Relaxed structures: Ti2NbAl3

Films of Ti2NbAl3 with (10-10) faces were cut to different thicknesses. Each has the bulk's composition, and bare surfaces. The in-plane lattice was held at the bulk's, and all atoms relaxed.

The (10-10) surface of Ti2NbAl3 (P-3m1), 3.9 Å film, relaxed in PBEsol (GPAW):
6
Lattice="4.5076 0 0 0 5.4844 0 0 0 15.6003" pbc="T T F"
Al 2.254 2.649 6.431
Ti 2.254 5.434 6.64
Nb 0 0.914 7.8
Al 0 3.656 7.8
Ti 2.254 1.879 8.961
Al 2.254 4.663 9.169

The (10-10) surface of Ti2NbAl3 (P-3m1), 11.7 Å film, relaxed in PBEsol (GPAW):
18
Lattice="4.5076 0 0 0 5.4844 0 0 0 23.4012" pbc="T T F"
Al 2.254 2.445 6.389
Ti 2.254 5.223 6.574
Al 0 3.628 7.744
Nb 0 0.851 7.861
Ti 2.254 1.947 8.989
Al 2.254 4.806 9.13
Al 0 2.439 10.336
Ti 0 5.269 10.464
Nb 2.254 0.914 11.701
Al 2.254 3.656 11.701
Ti 0 2.043 12.938
Al 0 4.874 13.065
Al 2.254 2.507 14.271
Ti 2.254 5.366 14.412
Nb 0 0.978 15.54
Al 0 3.684 15.657
Ti 2.254 2.09 16.827
Al 2.254 4.867 17.012

The (10-10) surface of Ti2NbAl3 (P-3m1), 15.6 Å film, relaxed in PBEsol (GPAW):
24
Lattice="4.5076 0 0 0 5.4844 0 0 0 27.3016" pbc="T T F"
Al 2.254 2.475 6.399
Ti 2.254 5.248 6.56
Al 0 3.628 7.739
Nb 0 0.85 7.842
Ti 2.254 1.916 8.997
Al 2.254 4.777 9.115
Al 0 2.459 10.336
Ti 0 5.297 10.419
Nb 2.254 0.925 11.696
Al 2.254 3.66 11.715
Ti 0 2.102 12.953
Al 0 4.939 13.009
Al 2.254 2.374 14.293
Ti 2.254 5.211 14.348
Nb 0 0.903 15.606
Al 0 3.653 15.586
Ti 2.254 2.016 16.882
Al 2.254 4.853 16.966
Al 0 2.535 18.187
Ti 0 5.396 18.304
Nb 2.254 0.978 19.459
Al 2.254 3.684 19.563
Ti 0 2.064 20.741
Al 0 4.837 20.903
